Relaxed structures: Sn2Te5

In Sn2Te5, every Sn atom was replaced by Si, Ge or Pb. Each began in the structure of Sn2Te5, and the atoms and the lattice relaxed within its symmetry.

Sn2Te5 (C2/m), relaxed in r2SCANh:
{"group": "C2/m", "cell": {"a": 14.727, "b": 4.298, "c": 9.932, "beta": 124.83}, "sites": [["Sn", "4i", 0.1219, 0.5, 0.3639], ["Te", "2a", 0, 0, 0], ["Te", "4i", 0.1019, 0.5, 0.9073], ["Te", "4i", 0.1138, 0, 0.5639]]}

Ge2Te5 (C2/m), unstable to distortion according to a learned potential, relaxed in r2SCANh:
{"group": "C2/m", "cell": {"a": 14.117, "b": 4.156, "c": 9.885, "beta": 126.32}, "sites": [["Ge", "4i", 0.1218, 0.5, 0.3743], ["Te", "2a", 0, 0, 0], ["Te", "4i", 0.0988, 0.5, 0.8937], ["Te", "4i", 0.1214, 0, 0.5618]]}

Ge2Te5 (C2/m), held on the lattice of Sn2Te5, relaxed in r2SCAN:
{"group": "C2/m", "cell": {"a": 14.606, "b": 4.323, "c": 9.897, "beta": 124.42}, "sites": [["Ge", "4i", 0.1196, 0.5, 0.3723], ["Te", "2a", 0, 0, 0], ["Te", "4i", 0.0889, 0.5, 0.8853], ["Te", "4i", 0.1136, 0, 0.5533]]}

Ge2Te5 (C2/m), held on the lattice of Sn2Te5, relaxed in PBEsol:
{"group": "C2/m", "cell": {"a": 13.944, "b": 4.288, "c": 9.234, "beta": 123.17}, "sites": [["Ge", "4i", 0.1229, 0.5, 0.3668], ["Te", "2a", 0, 0, 0], ["Te", "4i", 0.0986, 0.5, 0.8862], ["Te", "4i", 0.1217, 0, 0.5647]]}
